Relaxed structures: ZrBr4

Biaxial strain was applied to ZrBr4 in the (001) plane. Positive strain is tensile. The atoms and the rest of the lattice relaxed, so that the only stress is the imposed one.

ZrBr4 (P2/c), relaxed in rev-vdW-DF2 (Quantum ESPRESSO):
{"group": "P2/c", "cell": {"a": 6.687, "b": 7.813, "c": 6.549, "beta": 108.56}, "sites": [["Br", "4g", 0.2344, 0.1117, 0.9946], ["Br", "4g", 0.2572, 0.3669, 0.4853], ["Zr", "2e", 0, 0.1626, 0.25]]}

ZrBr4 (P2/c), relaxed in LDA (SIESTA):
{"group": "P2/c", "cell": {"a": 6.442, "b": 7.505, "c": 6.353, "beta": 108.66}, "sites": [["Br", "4g", 0.2417, 0.1154, 0.9928], ["Br", "4g", 0.2623, 0.3743, 0.4938], ["Zr", "2e", 0, 0.1649, 0.25]]}

ZrBr4 (P2/c), -3% biaxial strain in the (001) plane, relaxed in r2SCAN+D3(BJ) (VASP):
{"group": "P2/c", "cell": {"a": 6.502, "b": 7.569, "c": 6.594, "beta": 104.77}, "sites": [["Br", "4g", 0.2346, 0.1158, 0.9789], ["Br", "4g", 0.2576, 0.3725, 0.4672], ["Zr", "2e", 0, 0.1635, 0.25]]}

ZrBr4 (P2/c), -3% biaxial strain in the (001) plane, relaxed in rev-vdW-DF2 (Quantum ESPRESSO):
{"group": "P2/c", "cell": {"a": 6.49, "b": 7.579, "c": 6.573, "beta": 104.33}, "sites": [["Br", "4g", 0.236, 0.1162, 0.9763], ["Br", "4g", 0.258, 0.3728, 0.4684], ["Zr", "2e", 0, 0.1637, 0.25]]}

ZrBr4 (P2/c), -1.5% biaxial strain in the (001) plane, relaxed in r2SCAN+D3(BJ) (VASP):
{"group": "P2/c", "cell": {"a": 6.6, "b": 7.686, "c": 6.581, "beta": 107.93}, "sites": [["Br", "4g", 0.235, 0.1136, 0.9923], ["Br", "4g", 0.2581, 0.3695, 0.4811], ["Zr", "2e", 0, 0.163, 0.25]]}

ZrBr4 (P2/c), -1.5% biaxial strain in the (001) plane, relaxed in rev-vdW-DF2 (Quantum ESPRESSO):
{"group": "P2/c", "cell": {"a": 6.587, "b": 7.696, "c": 6.564, "beta": 107.62}, "sites": [["Br", "4g", 0.2365, 0.1139, 0.9906], ["Br", "4g", 0.2584, 0.3701, 0.4825], ["Zr", "2e", 0, 0.1633, 0.25]]}

ZrBr4 (P2/c), -1.5% biaxial strain in the (001) plane, relaxed in LDA (SIESTA):
{"group": "P2/c", "cell": {"a": 6.346, "b": 7.392, "c": 6.375, "beta": 107.65}, "sites": [["Br", "4g", 0.2438, 0.1177, 0.9885], ["Br", "4g", 0.2628, 0.3768, 0.4916], ["Zr", "2e", 0, 0.165, 0.25]]}

ZrBr4 (P2/c), +1.5% biaxial strain in the (001) plane, relaxed in r2SCAN+D3(BJ) (VASP):
{"group": "P2/c", "cell": {"a": 6.802, "b": 7.92, "c": 6.55, "beta": 109.53}, "sites": [["Br", "4g", 0.2307, 0.1094, 0.9993], ["Br", "4g", 0.2547, 0.3628, 0.4861], ["Zr", "2e", 0, 0.1612, 0.25]]}

ZrBr4 (P2/c), +1.5% biaxial strain in the (001) plane, relaxed in rev-vdW-DF2 (Quantum ESPRESSO):
{"group": "P2/c", "cell": {"a": 6.787, "b": 7.93, "c": 6.533, "beta": 109.32}, "sites": [["Br", "4g", 0.2322, 0.1096, 0.998], ["Br", "4g", 0.2555, 0.3635, 0.4878], ["Zr", "2e", 0, 0.1617, 0.25]]}

ZrBr4 (P2/c), +1.5% biaxial strain in the (001) plane, relaxed in LDA (SIESTA):
{"group": "P2/c", "cell": {"a": 6.539, "b": 7.617, "c": 6.331, "beta": 109.4}, "sites": [["Br", "4g", 0.2394, 0.1131, 0.996], ["Br", "4g", 0.2611, 0.3715, 0.4956], ["Zr", "2e", 0, 0.1644, 0.25]]}

ZrBr4 (P2/c), +3% biaxial strain in the (001) plane, relaxed in r2SCAN+D3(BJ) (VASP):
{"group": "P2/c", "cell": {"a": 6.902, "b": 8.037, "c": 6.536, "beta": 110.17}, "sites": [["Br", "4g", 0.2285, 0.1074, 0.0022], ["Br", "4g", 0.2523, 0.3591, 0.4889], ["Zr", "2e", 0, 0.1601, 0.25]]}

ZrBr4 (P2/c), +3% biaxial strain in the (001) plane, relaxed in rev-vdW-DF2 (Quantum ESPRESSO):
{"group": "P2/c", "cell": {"a": 6.888, "b": 8.048, "c": 6.519, "beta": 109.99}, "sites": [["Br", "4g", 0.23, 0.1076, 0.0011], ["Br", "4g", 0.2532, 0.3599, 0.4905], ["Zr", "2e", 0, 0.1606, 0.25]]}

ZrBr4 (P2/c), +3% biaxial strain in the (001) plane, relaxed in LDA (SIESTA):
{"group": "P2/c", "cell": {"a": 6.636, "b": 7.73, "c": 6.311, "beta": 110.09}, "sites": [["Br", "4g", 0.2371, 0.111, 0.9991], ["Br", "4g", 0.2591, 0.3684, 0.4979], ["Zr", "2e", 0, 0.1636, 0.25]]}

ZrBr4 (P2/c), +3% biaxial strain in the (001) plane, other dimensions held, relaxed in r2SCAN+D3(BJ) (VASP):
{"group": "P2/c", "cell": {"a": 6.902, "b": 8.037, "c": 6.585, "beta": 109.31}, "sites": [["Br", "4g", 0.2268, 0.1075, 0.999], ["Br", "4g", 0.2515, 0.3583, 0.4828], ["Zr", "2e", 0, 0.1593, 0.25]]}

ZrBr4 (P2/c), +3% biaxial strain in the (001) plane, other dimensions held, relaxed in rev-vdW-DF2 (Quantum ESPRESSO):
{"group": "P2/c", "cell": {"a": 6.887, "b": 8.048, "c": 6.569, "beta": 109.07}, "sites": [["Br", "4g", 0.2282, 0.1077, 0.9976], ["Br", "4g", 0.2524, 0.359, 0.4843], ["Zr", "2e", 0, 0.1599, 0.25]]}

ZrBr4 (P2/c), +3% biaxial strain in the (001) plane, other dimensions held, relaxed in LDA (SIESTA):
{"group": "P2/c", "cell": {"a": 6.636, "b": 7.73, "c": 6.372, "beta": 109.17}, "sites": [["Br", "4g", 0.235, 0.111, 0.9956], ["Br", "4g", 0.2585, 0.3671, 0.4915], ["Zr", "2e", 0, 0.163, 0.25]]}
